Relaxed structures: TaNb2C3

Biaxial strain was applied to TaNb2C3 in the (0001) plane. Positive strain is tensile. Indices refer to the conventional cell of the ordered crystal (P-3m1). On the cubic axes of the simpler crystal in which Nb and Ta aren't told apart, (0001) is of the type {111}. The atoms and the rest of the lattice relaxed, so that the only stress is the imposed one.

TaNb2C3 (P-3m1), -1.6% biaxial strain in the (0001) plane, relaxed in PBE (GPAW):
{"group": "P-3m1", "cell": {"a": 3.114, "c": 7.848}, "sites": [["C", "1a", 0, 0, 0], ["C", "2d", "1/3", "2/3", 0.6653], ["Nb", "2d", "1/3", "2/3", 0.1657], ["Ta", "1b", 0, 0, 0.5]]}

TaNb2C3 (P-3m1), -0.8% biaxial strain in the (0001) plane, relaxed in PBE (GPAW):
{"group": "P-3m1", "cell": {"a": 3.139, "c": 7.803}, "sites": [["C", "1a", 0, 0, 0], ["C", "2d", "1/3", "2/3", 0.6652], ["Nb", "2d", "1/3", "2/3", 0.1656], ["Ta", "1b", 0, 0, 0.5]]}

TaNb2C3 (P-3m1), +0.8% biaxial strain in the (0001) plane, relaxed in PBE (GPAW):
{"group": "P-3m1", "cell": {"a": 3.19, "c": 7.716}, "sites": [["C", "1a", 0, 0, 0], ["C", "2d", "1/3", "2/3", 0.665], ["Nb", "2d", "1/3", "2/3", 0.1655], ["Ta", "1b", 0, 0, 0.5]]}

TaNb2C3 (P-3m1), +1.6% biaxial strain in the (0001) plane, relaxed in PBE (GPAW):
{"group": "P-3m1", "cell": {"a": 3.215, "c": 7.67}, "sites": [["C", "1a", 0, 0, 0], ["C", "2d", "1/3", "2/3", 0.6649], ["Nb", "2d", "1/3", "2/3", 0.1653], ["Ta", "1b", 0, 0, 0.5]]}

TaNb2C3 (P-3m1), +1.6% biaxial strain in the (0001) plane, other dimensions held, relaxed in PBE (GPAW):
{"group": "P-3m1", "cell": {"a": 3.215, "c": 7.759}, "sites": [["C", "1a", 0, 0, 0], ["C", "2d", "1/3", "2/3", 0.6648], ["Nb", "2d", "1/3", "2/3", 0.1654], ["Ta", "1b", 0, 0, 0.5]]}
